Computed properties of Co2CuPtRu2Si6 (Pm)

This crystal was modelled from CoPtNiSi3 (R3m; itself made from NiSi2 by substitution) by making a 1 + 1 superlattice of Pt and Cu (11-20) planes (on the ordered crystal's own axes), then replacing Ni by Ru.

r2SCAN: meta-GGA DFT (VASP), gave the structure
PBEsol: plane-wave DFT (VASP), relaxed for itself
MACE-MPA-0: machine-learned potential, relaxed for itself

Computing times, on virtual CPUs of a shared AMD EPYC server
Method | k-points | One run
r2SCAN (VASP) | 8×5×5 | not given
r2SCAN (GPAW) | 8×5×5 | 8.9 min on 8 CPUs
PBEsol (VASP) | 8×5×5 | not given
MACE-MPA-0 | n/a | under 1 s on 1 CPU
One run is the wall time to compute the 12-atom cell from scratch, at fixed geometry with those k-points, plus any analysis of its bands, orbitals and charges, which differs between methods.

A machine-learned potential finds that this structure, once disturbed, distorts and gains at least 7 meV per atom. The properties listed below are for a state with no moment on Co. The density of states is a broadened average over interpolated bands, and can be 20% or more from the value at the Fermi level itself.

The crystal is monoclinic (Pm). Its primitive cell in POSCAR format:
Co2CuPtRu2Si6
1.0
0 0 -3.7681
1.9387 -6.0387 0
-7.3151 -0.1161 0
Si Co Ru Cu Pt
6 2 2 1 1
Direct
0 0.6357 0.8858
0.5 0.0823 0.795
0 0.1154 0.3585
0.5 0.6304 0.3865
0 0.4128 0.1954
0.5 0.8657 0.125
0 0.4954 0.5
0.5 0.9934 0.4546
0 0.0411 0.0023
0.5 0.452 0.0207
0 0.8848 0.625
0.5 0.3911 0.6512

At 0 K, MACE-MPA-0 finds it unstable, with imaginary vibration in a supercell of 48 atoms (down to 68i cm⁻¹).

Method | Formation energy (eV/atom) | Volume per atom (Å³) | Bulk modulus (GPa) | Density of states within 0.4 eV of E_F (states/eV per atom)
r2SCAN | −0.260 | 13.94 | n/a | 0.44
PBEsol | −0.345 | 13.80 | n/a | 0.46
MACE-MPA-0 | −0.322 | 14.26 | 135 | n/a

It has no band gap in r2SCAN.